Crystal record: Ir2Si3Ge (Pm)

Ir2Si3Ge was built from IrGe2 (Pnnm) by replacing 75% of the Ge by Si in an ordered pattern.

How was it computed?
r2SCAN: meta-GGA DFT, gave the structure
HSE12s: hybrid DFT, relaxed for itself
PBEsol: plane-wave DFT, relaxed for itself

Computing times, on virtual CPUs of a shared AMD EPYC server
Method | k-points | One run
r2SCAN | 7×7×14 | 1.9 min on 1 CPU
PBEsol | 7×7×14 | 74 s on 1 CPU
HSE12s | 6×6×11 | 76 s on 4 CPUs
One run is the wall time to compute the 6-atom cell from scratch, at fixed geometry with those k-points, plus any analysis of its bands, orbitals and charges, which differs between methods.

HSE12s tends to make a metal's bands too wide and its moments too large, so a GGA is often nearer to measurement. HSE12s is a refit of the screened hybrid HSE06, with more exact exchange of half the range. The density of states is a broadened average over interpolated bands, and can be 20% or more from the value at the Fermi level itself.

Where are the atoms?
data_Ir2Si3Ge
_symmetry_space_group_name_H-M 'Pm'
_symmetry_Int_Tables_number 6
_cell_length_a 5.743
_cell_length_b 2.843
_cell_length_c 5.863
_cell_angle_alpha 90
_cell_angle_beta 91.04
_cell_angle_gamma 90
loop_
_atom_site_label
_atom_site_fract_x
_atom_site_fract_y
_atom_site_fract_z
Si1 0.1778 0 0.3861
Si2 0.8274 0 0.6148
Ge1 0.67 0.5 0.1116
Si3 0.315 0.5 0.875
Ir1 0.0114 0 0.9996
Ir2 0.4983 0.5 0.513

What is known of its stability?
At 0 K, r2SCAN finds no imaginary vibration at the zone centre. Its r2SCAN energy of mixing from IrGe2 and IrSi2 in the Pnnm structure is −3 meV/atom.

What does the calculation predict?
Formation energy (eV/atom): r2SCAN gives −0.364, PBEsol gives −0.409
Volume per atom (Å³): r2SCAN gives 15.95, HSE12s gives 15.64, PBEsol gives 15.74
Bulk modulus (GPa): PBEsol gives 175
Density of states within 0.4 eV of E_F (states/eV per atom): r2SCAN gives 0.33, HSE12s gives 0.25, PBEsol gives 0.35
Shear modulus (GPa): PBEsol gives 80
Debye temperature from elasticity (K): PBEsol gives 385

It has no band gap in r2SCAN, and the states at the Fermi level are mainly Si p and Ir d. It has none in HSE12s either.